Relaxed structures: La3NiSn

Films of La3NiSn with (10-10) faces were cut to different thicknesses. Each has the bulk's composition, and bare surfaces. Indices refer to the conventional cell of the ordered crystal (P63/mmc). The in-plane lattice was held at the bulk's, and all atoms relaxed.

La3NiSn (P63/mmc), relaxed in r2SCAN+rVV10:
{"group": "P6_3/mmc", "cell": {"a": 7.5, "c": 5.742}, "sites": [["La", "6h", 0.1834, 0.3668, 0.25], ["Ni", "2a", 0, 0, 0], ["Sn", "2d", "1/3", "2/3", 0.75]]}

The (10-10) surface of La3NiSn (P63/mmc), 6.4 Å film, relaxed in r2SCAN:
10
Lattice="7.5622 0 0 0 5.7743 0 0 0 17.7311" pbc="T T F"
La 3.781 4.331 6.513
Sn 0 4.331 7.005
La 1.653 1.444 7.689
La 5.909 1.444 7.689
Ni 3.781 0 8.866
Ni 3.781 2.887 8.866
La 1.653 4.331 10.042
La 5.909 4.331 10.042
Sn 0 1.444 10.726
La 3.781 1.444 11.218

The (10-10) surface of La3NiSn (P63/mmc), 6.4 Å film, relaxed in PBEsol:
10
Lattice="7.4001 0 0 0 5.6995 0 0 0 17.7311" pbc="T T F"
La 3.7 4.275 6.524
Sn 0 4.275 7.016
La 1.593 1.425 7.717
La 5.807 1.425 7.717
Ni 3.7 0 8.866
Ni 3.7 2.85 8.866
La 1.593 4.275 10.014
La 5.807 4.275 10.014
Sn 0 1.425 10.716
La 3.7 1.425 11.207

The (10-10) surface of La3NiSn (P63/mmc), 6.4 Å film, relaxed in r2SCAN+rVV10:
10
Lattice="7.4995 0 0 0 5.7431 0 0 0 17.7311" pbc="T T F"
La 3.75 4.307 6.492
Sn 0 4.307 6.996
La 1.634 1.436 7.696
La 5.866 1.436 7.696
Ni 3.75 0 8.866
Ni 3.75 2.872 8.866
La 1.634 4.307 10.035
La 5.866 4.307 10.035
Sn 0 1.436 10.735
La 3.75 1.436 11.239

The (10-10) surface of La3NiSn (P63/mmc), 12.8 Å film, relaxed in r2SCAN:
20
Lattice="7.5622 0 0 0 5.7743 0 0 0 24.1372" pbc="T T F"
La 3.781 4.331 6.577
Sn 0 4.331 6.933
La 1.527 1.444 7.626
La 6.035 1.444 7.626
Ni 3.781 0.179 8.713
Ni 3.781 2.708 8.713
La 1.767 4.331 9.952
La 5.795 4.331 9.952
Sn 0 1.444 10.928
La 3.781 1.444 11.228
La 0 4.331 12.909
Sn 3.781 4.331 13.209
La 2.014 1.444 14.186
La 5.548 1.444 14.186
Ni 0 3.067 15.424
Ni 0 5.595 15.424
La 2.254 4.331 16.511
La 5.309 4.331 16.511
Sn 3.781 1.444 17.204
La 0 1.444 17.56

The (10-10) surface of La3NiSn (P63/mmc), 12.8 Å film, relaxed in PBEsol:
20
Lattice="7.4001 0 0 0 5.6995 0 0 0 24.1372" pbc="T T F"
La 3.7 4.275 6.506
Sn 0 4.275 7.075
La 1.554 1.425 7.788
La 5.846 1.425 7.788
Ni 3.7 2.89 8.765
Ni 3.7 5.659 8.765
La 1.683 4.275 10.132
La 5.717 4.275 10.132
Sn 0 1.425 10.996
La 3.7 1.425 11.185
La 0 4.275 12.952
Sn 3.7 4.275 13.142
La 2.017 1.425 14.005
La 5.383 1.425 14.005
Ni 0 0.04 15.372
Ni 0 2.81 15.372
La 2.146 4.275 16.349
La 5.254 4.275 16.349
Sn 3.7 1.425 17.062
La 0 1.425 17.631

The (10-10) surface of La3NiSn (P63/mmc), 12.8 Å film, relaxed in r2SCAN+rVV10:
20
Lattice="7.4995 0 0 0 5.7431 0 0 0 24.1372" pbc="T T F"
La 3.75 4.307 6.5
Sn 0 4.307 6.976
La 1.562 1.436 7.695
La 5.938 1.436 7.695
Ni 3.75 0.049 8.737
Ni 3.75 2.823 8.737
La 1.723 4.307 10.039
La 5.777 4.307 10.039
Sn 0 1.436 10.964
La 3.75 1.436 11.196
La 0 4.307 12.941
Sn 3.75 4.307 13.173
La 2.027 1.436 14.098
La 5.473 1.436 14.098
Ni 0 2.92 15.4
Ni 0 5.695 15.4
La 2.188 4.307 16.442
La 5.312 4.307 16.442
Sn 3.75 1.436 17.161
La 0 1.436 17.637

The (10-10) surface of La3NiSn (P63/mmc), 19.2 Å film, relaxed in r2SCAN:
30
Lattice="7.5622 0 0 0 5.7743 0 0 0 30.5432" pbc="T T F"
La 3.781 4.331 6.492
Sn 0 4.331 6.882
La 1.526 1.444 7.574
La 6.036 1.444 7.574
Ni 3.781 0.186 8.636
Ni 3.781 2.701 8.636
La 1.792 4.331 9.897
La 5.771 4.331 9.897
Sn 0 1.444 10.885
La 3.781 1.444 11.172
La 0 4.331 12.889
Sn 3.781 4.331 13.113
La 2.079 1.444 14.076
La 5.484 1.444 14.076
Ni 0 0 15.272
Ni 0 2.887 15.272
La 2.079 4.331 16.467
La 5.484 4.331 16.467
Sn 3.781 1.444 17.43
La 0 1.444 17.654
La 3.781 4.331 19.371
Sn 0 4.331 19.658
La 1.792 1.444 20.647
La 5.771 1.444 20.647
Ni 3.781 3.073 21.907
Ni 3.781 5.588 21.907
La 1.526 4.331 22.969
La 6.036 4.331 22.969
Sn 0 1.444 23.661
La 3.781 1.444 24.051

The (10-10) surface of La3NiSn (P63/mmc), 19.2 Å film, relaxed in PBEsol:
30
Lattice="7.4001 0 0 0 5.6995 0 0 0 30.5432" pbc="T T F"
La 3.7 4.275 6.535
Sn 0 4.275 7.09
La 1.537 1.425 7.786
La 5.863 1.425 7.786
Ni 3.7 0.015 8.769
Ni 3.7 2.834 8.769
La 1.713 4.275 10.127
La 5.688 4.275 10.127
Sn 0 1.425 11.006
La 3.7 1.425 11.224
La 0 4.275 12.916
Sn 3.7 4.275 13.154
La 2.05 1.425 14.081
La 5.35 1.425 14.081
Ni 0 0 15.272
Ni 0 2.85 15.272
La 2.05 4.275 16.463
La 5.35 4.275 16.463
Sn 3.7 1.425 17.389
La 0 1.425 17.627
La 3.7 4.275 19.319
Sn 0 4.275 19.537
La 1.713 1.425 20.416
La 5.688 1.425 20.416
Ni 3.7 2.865 21.774
Ni 3.7 5.684 21.774
La 1.537 4.275 22.757
La 5.863 4.275 22.757
Sn 0 1.425 23.453
La 3.7 1.425 24.008

The (10-10) surface of La3NiSn (P63/mmc), 19.2 Å film, relaxed in r2SCAN+rVV10:
30
Lattice="7.4995 0 0 0 5.7431 0 0 0 30.5432" pbc="T T F"
La 3.75 4.307 6.477
Sn 0 4.307 6.945
La 1.543 1.436 7.643
La 5.957 1.436 7.643
Ni 3.75 0.116 8.688
Ni 3.75 2.755 8.688
La 1.759 4.307 9.982
La 5.74 4.307 9.982
Sn 0 1.436 10.93
La 3.75 1.436 11.2
La 0 4.307 12.898
Sn 3.75 4.307 13.129
La 2.066 1.436 14.074
La 5.433 1.436 14.074
Ni 0 0 15.272
Ni 0 2.872 15.272
La 2.066 4.307 16.469
La 5.433 4.307 16.469
Sn 3.75 1.436 17.415
La 0 1.436 17.646
La 3.75 4.307 19.343
Sn 0 4.307 19.614
La 1.759 1.436 20.561
La 5.74 1.436 20.561
Ni 3.75 2.988 21.855
Ni 3.75 5.627 21.855
La 1.543 4.307 22.9
La 5.957 4.307 22.9
Sn 0 1.436 23.598
La 3.75 1.436 24.066
